Relaxed structures: MgZrN2

Films of MgZrN2 with (10-10) faces were cut to different thicknesses. Each has the bulk's composition, and bare surfaces. Indices refer to the conventional cell of the ordered crystal (R-3m). On the cubic axes of the simpler crystal in which Mg and Zr aren't told apart, (10-10) is of the type {211}. The in-plane lattice was held at the bulk's, and all atoms relaxed.

The (10-10) surface of MgZrN2 (R-3m), 3.7 Å film, relaxed in PBE (VASP):
16
Lattice="3.225 0 0 0 15.4435 0 0 0 15.7929" pbc="T T F"
N 1.612 1.723 6.326
N 0 13.309 6.742
Mg 1.612 15.232 6.842
Mg 1.612 5.427 6.872
Zr 1.612 11.973 6.879
Zr 0 2.215 7.488
N 0 6.499 7.494
N 1.612 10.091 7.469
N 0 0.204 8.324
N 1.612 3.797 8.299
Zr 1.612 8.081 8.305
Mg 0 4.869 8.921
Zr 0 13.766 8.914
Mg 0 10.507 8.951
N 1.612 12.43 9.05
N 0 8.573 9.466

The (10-10) surface of MgZrN2 (R-3m), 4.7 Å film, relaxed in PBE (VASP):
20
Lattice="3.225 0 0 0 15.4435 0 0 0 16.7239" pbc="T T F"
Mg 1.612 8.454 5.856
N 1.612 0.9 6.583
Zr 0 2.12 6.63
N 1.612 3.947 6.708
Mg 0 5.307 6.664
N 0 7.347 6.726
N 1.612 9.724 7.464
Zr 1.612 11.726 7.92
N 0 13.018 7.978
Mg 1.612 0 8.362
Zr 1.612 7.722 8.362
N 0 2.425 8.746
Zr 1.612 3.717 8.804
N 1.612 5.719 9.259
N 0 8.097 9.998
N 1.612 11.497 10.016
Mg 0 10.136 10.06
Zr 0 13.323 10.094
N 1.612 14.543 10.141
Mg 1.612 6.99 10.868

The (10-10) surface of MgZrN2 (R-3m), 5.6 Å film, relaxed in PBE (VASP):
24
Lattice="3.225 0 0 0 15.4435 0 0 0 17.6548" pbc="T T F"
N 1.612 9.53 6.637
N 1.612 1.231 6.773
Mg 1.612 5.266 6.787
Zr 1.612 12.922 6.974
N 0 6.451 7.194
Zr 0 2.206 7.47
Mg 0 10.334 7.545
N 0 13.977 7.567
Zr 1.612 7.918 7.733
N 1.612 3.844 8.238
N 1.612 11.725 8.534
Mg 1.612 15.435 8.524
Mg 0 5.156 9.131
N 0 8.866 9.121
N 0 1.304 9.416
Zr 0 12.674 9.921
N 1.612 6.614 10.088
Mg 1.612 10.258 10.11
Zr 1.612 2.942 10.185
N 1.612 14.141 10.461
Zr 0 7.669 10.681
N 0 3.917 10.881
Mg 0 15.326 10.868
N 0 11.062 11.018
